Crystal record: Mg2Zn8Se8TeS (C2)

Mg2Zn8Se8TeS was built from MgZn4Se4Te (Imm2; itself made from ZnSe by substitution) by replacing 50% of the Te by S in an ordered pattern.

Structure relaxed by HSE06 in the program VASP. Relaxed separately: r2SCAN (VASP).

Computing times, on virtual CPUs of a shared Intel Xeon server
Method | k-points | One run
HSE06 (VASP) | 2×2×2 | not given
r2SCAN (VASP) | 4×4×4 | not given
TASK (GPAW) | 4×4×4 | 21 min on 8 CPUs
r2SCAN0 (VASP) | 2×2×2 | not given
One run is the wall time to compute the 20-atom cell from scratch, at fixed geometry with those k-points, plus any analysis of its bands, orbitals and charges, which differs between methods. Semilocal runs correct the energies, forces and stresses of HSE06 (VASP) for a coarse k-mesh, and a single run's time leaves them out.

Spin-orbit coupling is left out of the properties listed below, though the crystal holds Te. The formation energy's elemental references include the S8 molecule. The HSE06 k-mesh is coarse, which can put its gap about 0.1 eV off.

data_Mg2Zn8Se8TeS
_symmetry_space_group_name_H-M 'C2'
_symmetry_Int_Tables_number 5
_cell_length_a 5.753
_cell_length_b 28.909
_cell_length_c 5.752
_cell_angle_alpha 90
_cell_angle_beta 90
_cell_angle_gamma 90
loop_
_atom_site_label
_atom_site_fract_x
_atom_site_fract_y
_atom_site_fract_z
Mg1 0.2534 0.0494 0.2543
Zn1 0.2329 0.2519 0.2323
Zn2 0.2538 0.3497 0.745
Zn3 0.2496 0.4471 0.2458
Zn4 0.2674 0.652 0.2322
Se1 0 0.801 0
Se2 0 0.3008 0.5
Se3 0 0.3974 0
Se4 0 0.8993 0.5
Se5 0 0.9968 0
Se6 0 0.4951 0.5
Se7 0 0.6028 0
Se8 0 0.103 0.5
S1 0 0.2019 0
Te1 0 0.7019 0.5

Property | HSE06 | r2SCAN
Band gap (eV) | 2.49 | 2.04
Formation energy (eV/atom) | −0.946 | −0.939
Volume per atom (Å³) | 23.92 | 23.60

In HSE06 the gap is direct in this ordered cell; the valence edge is mainly Se p; the conduction edge is mainly Zn s and Se s. r2SCAN0 typically makes a semiconductor's gap 0.7 eV too wide. The hybrid r2SCAN0 in the program VASP disagrees on the band gap, giving 3.39 eV. Local-orbital PBEsol in the program GPAW disagrees on the band gap, giving 1.32 eV.

At 0 K, the machine-learned potential PET-OMAD-S finds no imaginary vibration in a supercell of 80 atoms.